Relaxed structures: Zn5SSe2Te2

Films of Zn5SSe2Te2 with (11-20) faces were cut to different thicknesses. Each has the bulk's composition, and bare surfaces. Indices refer to the conventional cell of the ordered crystal (R3m). The in-plane lattice was held at the bulk's, and all atoms relaxed.

Zn5SSe2Te2 (R3m), relaxed in PBEsol:
{"group": "R3m", "cell": {"a": 4.074, "c": 49.815}, "sites": [["S", "3a", 0, 0, 0.2497], ["Se", "3a", 0, 0, 0.6452], ["Se", "3a", 0, 0, 0.8547], ["Te", "3a", 0, 0, 0.0475], ["Te", "3a", 0, 0, 0.4534], ["Zn", "3a", 0, 0, 0.0997], ["Zn", "3a", 0, 0, 0.2964], ["Zn", "3a", 0, 0, 0.506], ["Zn", "3a", 0, 0, 0.6939], ["Zn", "3a", 0, 0, 0.9037]]}

The (11-20) surface of Zn5SSe2Te2 (R3m), 4.1 Å film, relaxed in PBEsol:
20
Lattice="16.7715 0 0 -0.9896 6.9864 0 0 0 15.038" pbc="T T F"
Te 10.684 0.38 6.1
Te 13.707 3.436 6.082
Se 6.692 4.506 6.4
Se -0.1 6.288 6.382
S 3.78 1.905 6.637
Zn 11.489 2.613 7.132
Zn 14.538 5.6 7.227
Zn 7.453 6.647 7.161
Zn 1.686 1.359 7.299
Zn 4.539 3.944 7.257
Zn 1.192 4.853 7.74
Zn 5.034 0.451 7.784
Zn 15.033 2.108 7.809
Zn 7.948 3.153 7.878
Zn 10.994 6.106 7.903
S 3.285 5.398 8.405
Se 7.188 1.013 8.64
Se 0.394 2.795 8.656
Te 10.191 3.873 8.936
Te 13.212 6.93 8.953

The (11-20) surface of Zn5SSe2Te2 (R3m), 6.1 Å film, relaxed in PBEsol:
30
Lattice="16.7715 0 0 -0.9896 6.9864 0 0 0 17.0749" pbc="T T F"
Te 10.729 0.262 6.165
Te 13.955 3.154 6.154
Se 6.684 4.497 6.424
Se 0.178 6.046 6.415
S 3.892 1.832 6.599
Zn 11.533 2.609 6.805
Zn 14.683 5.497 6.87
Zn 1.748 1.282 7.025
Zn 7.352 6.727 6.954
Zn 4.457 3.976 7.076
Zn 4.704 0.787 8.537
Se 7.145 1.113 8.537
Zn 14.79 2.389 8.538
Se 0.48 2.675 8.537
Zn 7.527 3.581 8.537
Te 10.153 3.915 8.538
Zn 1 5.116 8.537
S 3.338 5.383 8.537
Zn 10.604 6.495 8.538
Te 13.242 6.816 8.538
Zn 1.747 1.283 10.049
Zn 4.457 3.976 9.998
Zn 7.351 6.727 10.12
Zn 14.684 5.496 10.206
Zn 11.533 2.609 10.271
S 3.892 1.832 10.475
Se 6.684 4.497 10.65
Se 0.179 6.046 10.66
Te 10.729 0.262 10.91
Te 13.956 3.153 10.921

The (11-20) surface of Zn5SSe2Te2 (R3m), 8.1 Å film, relaxed in PBEsol:
40
Lattice="16.7715 0 0 -0.9896 6.9864 0 0 0 19.1118" pbc="T T F"
Te 10.686 0.271 6.039
Te 13.956 3.164 6.017
Se 6.66 4.494 6.435
Se 0.207 6.05 6.404
S 3.903 1.834 6.685
Zn 11.583 2.547 6.824
Zn 14.735 5.435 6.917
Zn 7.39 6.687 7.047
Zn 1.78 1.245 7.164
Zn 4.491 3.953 7.253
Zn 14.858 2.318 8.309
Zn 10.711 6.407 8.277
Zn 7.619 3.492 8.414
Zn 4.752 0.728 8.514
Zn 1.034 5.055 8.452
Se 7.188 1.056 8.628
Se 0.51 2.641 8.627
Te 10.219 3.859 8.563
Te 13.304 6.772 8.563
S 3.353 5.352 8.655
Te 10.714 0.366 10.549
S 3.848 1.859 10.456
Te 13.799 3.278 10.548
Se 6.693 4.549 10.484
Se 0.015 6.134 10.484
Zn 4.258 4.221 10.597
Zn 1.529 1.562 10.659
Zn 7.124 6.985 10.698
Zn 11.206 2.913 10.836
Zn 14.363 5.811 10.803
Zn 4.985 0.46 11.858
Zn 1.285 4.738 11.947
Zn 7.885 3.194 12.065
Zn 15.23 1.942 12.195
Zn 11.088 6.04 12.288
S 3.408 5.327 12.427
Se 7.155 1.001 12.677
Se 0.702 2.557 12.707
Te 10.191 3.764 13.073
Te 13.461 6.657 13.095
